Relaxed structures: K2PbZrTe4

In K2PbZrTe4, one Zr atom in 4 was replaced by Ti or Lu. All runs used one cell of 32 atoms, in which the atoms and the lattice relaxed.

K2PbZrTe4 (P2/m), relaxed in PBEsol (our DFT code):
{"group": "P2/m", "cell": {"a": 7.844, "b": 4.347, "c": 8.356, "beta": 106.46}, "sites": [["K", "1a", 0, 0, 0], ["K", "1e", 0.5, 0.5, 0], ["Pb", "1f", 0, 0.5, 0.5], ["Te", "2m", 0.264, 0, 0.7094], ["Te", "2n", 0.287, 0.5, 0.2997], ["Zr", "1g", 0.5, 0, 0.5]]}

K2PbZrTe4 (P2/m), relaxed in r2SCAN+rVV10 (our DFT code):
{"group": "P2/m", "cell": {"a": 7.883, "b": 4.392, "c": 8.371, "beta": 106.66}, "sites": [["K", "1a", 0, 0, 0], ["K", "1e", 0.5, 0.5, 0], ["Pb", "1f", 0, 0.5, 0.5], ["Te", "2m", 0.2641, 0, 0.7113], ["Te", "2n", 0.2858, 0.5, 0.2974], ["Zr", "1g", 0.5, 0, 0.5]]}

K2PbZrTe4 (P2/m), relaxed in HSE06 (our DFT code):
{"group": "P2/m", "cell": {"a": 7.916, "b": 4.408, "c": 8.48, "beta": 106.56}, "sites": [["K", "1a", 0, 0, 0], ["K", "1e", 0.5, 0.5, 0], ["Pb", "1f", 0, 0.5, 0.5], ["Te", "2m", 0.2651, 0, 0.7069], ["Te", "2n", 0.2887, 0.5, 0.3015], ["Zr", "1g", 0.5, 0, 0.5]]}

K2PbZrTe4 (P2/m), relaxed in HISS (our DFT code):
{"group": "P2/m", "cell": {"a": 7.896, "b": 4.403, "c": 8.474, "beta": 106.55}, "sites": [["K", "1a", 0, 0, 0], ["K", "1e", 0.5, 0.5, 0], ["Pb", "1f", 0, 0.5, 0.5], ["Te", "2m", 0.2647, 0, 0.7068], ["Te", "2n", 0.2888, 0.5, 0.3018], ["Zr", "1g", 0.5, 0, 0.5]]}

Ti substituting for Zr in K2PbZrTe4 (P2/m), 1 in 4, relaxed in r2SCAN (our DFT code):
{"group": "C2/m", "cell": {"a": 15.82, "b": 17.606, "c": 9.781, "beta": 124.19}, "sites": [["K", "2a", 0, 0, 0], ["K", "2b", 0, 0.5, 0], ["K", "4g", 0, 0.2476, 0], ["K", "8j", 0.2495, 0.3751, 0.0003], ["Pb", "8j", 0.2483, 0.1245, 0.4995], ["Te", "4i", 0.2136, 0, 0.701], ["Te", "4i", 0.2225, 0.5, 0.7101], ["Te", "8j", 0.0053, 0.1215, 0.3038], ["Te", "8j", 0.0069, 0.3746, 0.2991], ["Te", "8j", 0.2231, 0.2503, 0.7097], ["Ti", "2c", 0, 0, 0.5], ["Zr", "2d", 0, 0.5, 0.5], ["Zr", "4h", 0, 0.2487, 0.5]]}

Ti substituting for Zr in K2PbZrTe4 (P2/m), 1 in 4, relaxed in PBEsol (our DFT code):
{"group": "C2/m", "cell": {"a": 15.645, "b": 17.288, "c": 9.701, "beta": 124.32}, "sites": [["K", "2a", 0, 0, 0], ["K", "2b", 0, 0.5, 0], ["K", "4g", 0, 0.2473, 0], ["K", "8j", 0.2492, 0.375, 0.0001], ["Pb", "8j", 0.2481, 0.1245, 0.4993], ["Te", "4i", 0.2138, 0, 0.7012], ["Te", "4i", 0.2229, 0.5, 0.7105], ["Te", "8j", 0.0052, 0.1212, 0.3041], ["Te", "8j", 0.0073, 0.3745, 0.2998], ["Te", "8j", 0.2235, 0.2504, 0.7097], ["Ti", "2c", 0, 0, 0.5], ["Zr", "2d", 0, 0.5, 0.5], ["Zr", "4h", 0, 0.2487, 0.5]]}

Ti substituting for Zr in K2PbZrTe4 (P2/m), 1 in 4, relaxed in r2SCAN+rVV10 (our DFT code):
{"group": "C2/m", "cell": {"a": 15.722, "b": 17.471, "c": 9.708, "beta": 124.32}, "sites": [["K", "2a", 0, 0, 0], ["K", "2b", 0, 0.5, 0], ["K", "4g", 0, 0.2474, 0], ["K", "8j", 0.2495, 0.3751, 0.0004], ["Pb", "8j", 0.2484, 0.1245, 0.4997], ["Te", "4i", 0.215, 0, 0.7032], ["Te", "4i", 0.2237, 0.5, 0.7122], ["Te", "8j", 0.005, 0.1213, 0.302], ["Te", "8j", 0.0065, 0.3745, 0.2971], ["Te", "8j", 0.2243, 0.2503, 0.7117], ["Ti", "2c", 0, 0, 0.5], ["Zr", "2d", 0, 0.5, 0.5], ["Zr", "4h", 0, 0.2486, 0.5]]}

Ti substituting for Zr in K2PbZrTe4 (P2/m), 1 in 4, relaxed in HSE06 (our DFT code):
{"group": "C2/m", "cell": {"a": 15.787, "b": 17.537, "c": 9.804, "beta": 124.04}, "sites": [["K", "2a", 0, 0, 0], ["K", "2b", 0, 0.5, 0], ["K", "4g", 0, 0.2477, 0], ["K", "8j", 0.2495, 0.3751, 0.0003], ["Pb", "8j", 0.2484, 0.1244, 0.4998], ["Te", "4i", 0.2118, 0, 0.6989], ["Te", "4i", 0.221, 0.5, 0.7078], ["Te", "8j", 0.0055, 0.121, 0.3065], ["Te", "8j", 0.007, 0.3745, 0.3011], ["Te", "8j", 0.2216, 0.2504, 0.7073], ["Ti", "2c", 0, 0, 0.5], ["Zr", "2d", 0, 0.5, 0.5], ["Zr", "4h", 0, 0.2487, 0.5]]}

Ti substituting for Zr in K2PbZrTe4 (P2/m), 1 in 4, relaxed in HISS (our DFT code):
{"group": "C2/m", "cell": {"a": 15.744, "b": 17.516, "c": 9.79, "beta": 123.98}, "sites": [["K", "2a", 0, 0, 0], ["K", "2b", 0, 0.5, 0], ["K", "4g", 0, 0.2477, 0], ["K", "8j", 0.2497, 0.3751, 0.0003], ["Pb", "8j", 0.2485, 0.1243, 0.5003], ["Te", "4i", 0.2121, 0, 0.6991], ["Te", "4i", 0.2212, 0.5, 0.7074], ["Te", "8j", 0.0056, 0.1207, 0.3071], ["Te", "8j", 0.007, 0.3745, 0.3012], ["Te", "8j", 0.2217, 0.2504, 0.7072], ["Ti", "2c", 0, 0, 0.5], ["Zr", "2d", 0, 0.5, 0.5], ["Zr", "4h", 0, 0.2487, 0.5]]}

Lu substituting for Zr in K2PbZrTe4 (P2/m), 1 in 4, relaxed in r2SCAN (our DFT code):
{"group": "C2/m", "cell": {"a": 15.838, "b": 17.693, "c": 9.805, "beta": 123.88}, "sites": [["K", "2a", 0, 0, 0], ["K", "2b", 0, 0.5, 0], ["K", "4g", 0, 0.2527, 0], ["K", "8j", 0.2492, 0.1248, 0.9995], ["Lu", "2c", 0, 0, 0.5], ["Pb", "8j", 0.2498, 0.3755, 0.4944], ["Te", "4i", 0.2219, 0.5, 0.7056], ["Te", "4i", 0.2307, 0, 0.7177], ["Te", "8j", 0.006, 0.3757, 0.3006], ["Te", "8j", 0.0078, 0.1294, 0.2957], ["Te", "8j", 0.2215, 0.2506, 0.7083], ["Zr", "2d", 0, 0.5, 0.5], ["Zr", "4h", 0, 0.2488, 0.5]]}

Lu substituting for Zr in K2PbZrTe4 (P2/m), 1 in 4, relaxed in PBEsol (our DFT code):
{"group": "C2/m", "cell": {"a": 15.726, "b": 17.302, "c": 9.769, "beta": 124.29}, "sites": [["K", "2a", 0, 0, 0], ["K", "2b", 0, 0.5, 0], ["K", "4g", 0, 0.2525, 0], ["K", "8j", 0.2493, 0.1249, 0.9997], ["Lu", "2c", 0, 0, 0.5], ["Pb", "8j", 0.25, 0.1246, 0.5044], ["Te", "4i", 0.2222, 0.5, 0.7062], ["Te", "4i", 0.2307, 0, 0.7183], ["Te", "8j", 0.0062, 0.3757, 0.301], ["Te", "8j", 0.0076, 0.1294, 0.296], ["Te", "8j", 0.2218, 0.2507, 0.7087], ["Zr", "2d", 0, 0.5, 0.5], ["Zr", "4h", 0, 0.2493, 0.5]]}

Lu substituting for Zr in K2PbZrTe4 (P2/m), 1 in 4, relaxed in r2SCAN+rVV10 (our DFT code):
{"group": "C2/m", "cell": {"a": 15.754, "b": 17.531, "c": 9.739, "beta": 124.06}, "sites": [["K", "2a", 0, 0, 0], ["K", "2b", 0, 0.5, 0], ["K", "4g", 0, 0.253, 0], ["K", "8j", 0.2491, 0.1249, 0.9995], ["Lu", "2c", 0, 0, 0.5], ["Pb", "8j", 0.2497, 0.3755, 0.4943], ["Te", "4i", 0.2232, 0.5, 0.7076], ["Te", "4i", 0.2317, 0, 0.72], ["Te", "8j", 0.0055, 0.3757, 0.2985], ["Te", "8j", 0.0074, 0.1293, 0.2938], ["Te", "8j", 0.2229, 0.2508, 0.7104], ["Zr", "2d", 0, 0.5, 0.5], ["Zr", "4h", 0, 0.2488, 0.5]]}

Lu substituting for Zr in K2PbZrTe4 (P2/m), 1 in 4, relaxed in HSE06 (VASP):
{"group": "C2/m", "cell": {"a": 15.779, "b": 17.639, "c": 9.829, "beta": 123.66}, "sites": [["K", "2a", 0, 0, 0], ["K", "2b", 0, 0.5, 0], ["K", "4g", 0, 0.2528, 0], ["K", "8j", 0.249, 0.1248, 0.9993], ["Lu", "2c", 0, 0, 0.5], ["Pb", "8j", 0.2494, 0.3754, 0.4939], ["Te", "4i", 0.2206, 0.5, 0.7025], ["Te", "4i", 0.2308, 0, 0.7165], ["Te", "8j", 0.0061, 0.3758, 0.3029], ["Te", "8j", 0.0086, 0.1303, 0.2975], ["Te", "8j", 0.2201, 0.2508, 0.7058], ["Zr", "2d", 0, 0.5, 0.5], ["Zr", "4h", 0, 0.249, 0.5]]}
